Relaxed structures: BaAu2Ga2

In BaAu2Ga2, every Au atom was replaced by Ni, Cu or Pt. Each began in the structure of BaAu2Ga2, and the atoms and the lattice relaxed within its symmetry.

BaAu2Ga2 (I4/mmm), relaxed in vdW-DF2 (VASP):
{"group": "I4/mmm", "cell": {"a": 4.737, "c": 12.096}, "sites": [["Au", "4e", 0, 0, 0.3732], ["Ba", "2a", 0, 0, 0], ["Ga", "4d", 0, 0.5, 0.25]]}

BaAu2Ga2 (I4/mmm), relaxed in vdW-DF-cx (SIESTA):
{"group": "I4/mmm", "cell": {"a": 4.55, "c": 11.054}, "sites": [["Au", "4e", 0, 0, 0.3732], ["Ba", "2a", 0, 0, 0], ["Ga", "4d", 0, 0.5, 0.25]]}

BaNi2Ga2 (I4/mmm), relaxed in vdW-DF2 (VASP):
{"group": "I4/mmm", "cell": {"a": 4.413, "c": 11.296}, "sites": [["Ba", "2a", 0, 0, 0], ["Ga", "4d", 0, 0.5, 0.25], ["Ni", "4e", 0, 0, 0.3634]]}

BaNi2Ga2 (I4/mmm), relaxed in vdW-DF-cx (SIESTA) (doubtful: it relaxed to a cell whose proportions differ from the given one's by over 8%):
{"group": "I4/mmm", "cell": {"a": 4.208, "c": 10.396}, "sites": [["Ba", "2a", 0, 0, 0], ["Ga", "4d", 0, 0.5, 0.25], ["Ni", "4e", 0, 0, 0.3762]]}

BaCu2Ga2 (I4/mmm), relaxed in r2SCAN (our DFT code) (doubtful: two programs disagree under PBEsol):
{"group": "I4/mmm", "cell": {"a": 4.307, "c": 11.366}, "sites": [["Ba", "2a", 0, 0, 0], ["Cu", "4e", 0, 0, 0.3589], ["Ga", "4d", 0, 0.5, 0.25]]}

BaCu2Ga2 (I4/mmm), relaxed in PBEsol (our DFT code) (doubtful: two programs disagree under PBEsol):
{"group": "I4/mmm", "cell": {"a": 4.268, "c": 10.892}, "sites": [["Ba", "2a", 0, 0, 0], ["Cu", "4e", 0, 0, 0.3722], ["Ga", "4d", 0, 0.5, 0.25]]}

BaCu2Ga2 (I4/mmm), relaxed in vdW-DF2 (VASP):
{"group": "I4/mmm", "cell": {"a": 4.566, "c": 11.423}, "sites": [["Ba", "2a", 0, 0, 0], ["Cu", "4e", 0, 0, 0.37], ["Ga", "4d", 0, 0.5, 0.25]]}

BaCu2Ga2 (I4/mmm), relaxed in vdW-DF-cx (SIESTA):
{"group": "I4/mmm", "cell": {"a": 4.335, "c": 10.696}, "sites": [["Ba", "2a", 0, 0, 0], ["Cu", "4e", 0, 0, 0.376], ["Ga", "4d", 0, 0.5, 0.25]]}

BaPt2Ga2 (I4/mmm), relaxed in vdW-DF2 (VASP):
{"group": "I4/mmm", "cell": {"a": 4.611, "c": 11.501}, "sites": [["Ba", "2a", 0, 0, 0], ["Ga", "4d", 0, 0.5, 0.25], ["Pt", "4e", 0, 0, 0.3662]]}

BaPt2Ga2 (I4/mmm), relaxed in vdW-DF-cx (SIESTA):
{"group": "I4/mmm", "cell": {"a": 4.423, "c": 10.831}, "sites": [["Ba", "2a", 0, 0, 0], ["Ga", "4d", 0, 0.5, 0.25], ["Pt", "4e", 0, 0, 0.3717]]}

BaPt2Ga2 (I4/mmm), held on the lattice of BaAu2Ga2, relaxed in r2SCAN (our DFT code):
{"group": "I4/mmm", "cell": {"a": 4.578, "c": 11.072}, "sites": [["Ba", "2a", 0, 0, 0], ["Ga", "4d", 0, 0.5, 0.25], ["Pt", "4e", 0, 0, 0.359]]}

BaPt2Ga2 (I4/mmm), held on the lattice of BaAu2Ga2, relaxed in PBEsol (our DFT code):
{"group": "I4/mmm", "cell": {"a": 4.532, "c": 10.921}, "sites": [["Ba", "2a", 0, 0, 0], ["Ga", "4d", 0, 0.5, 0.25], ["Pt", "4e", 0, 0, 0.365]]}

BaPt2Ga2 (I4/mmm), held on the lattice of BaAu2Ga2, relaxed in vdW-DF2 (VASP):
{"group": "I4/mmm", "cell": {"a": 4.735, "c": 12.108}, "sites": [["Ba", "2a", 0, 0, 0], ["Ga", "4d", 0, 0.5, 0.25], ["Pt", "4e", 0, 0, 0.3554]]}

BaPt2Ga2 (I4/mmm), held on the lattice of BaAu2Ga2, relaxed in vdW-DF-cx (SIESTA):
{"group": "I4/mmm", "cell": {"a": 4.55, "c": 11.054}, "sites": [["Ba", "2a", 0, 0, 0], ["Ga", "4d", 0, 0.5, 0.25], ["Pt", "4e", 0, 0, 0.3681]]}
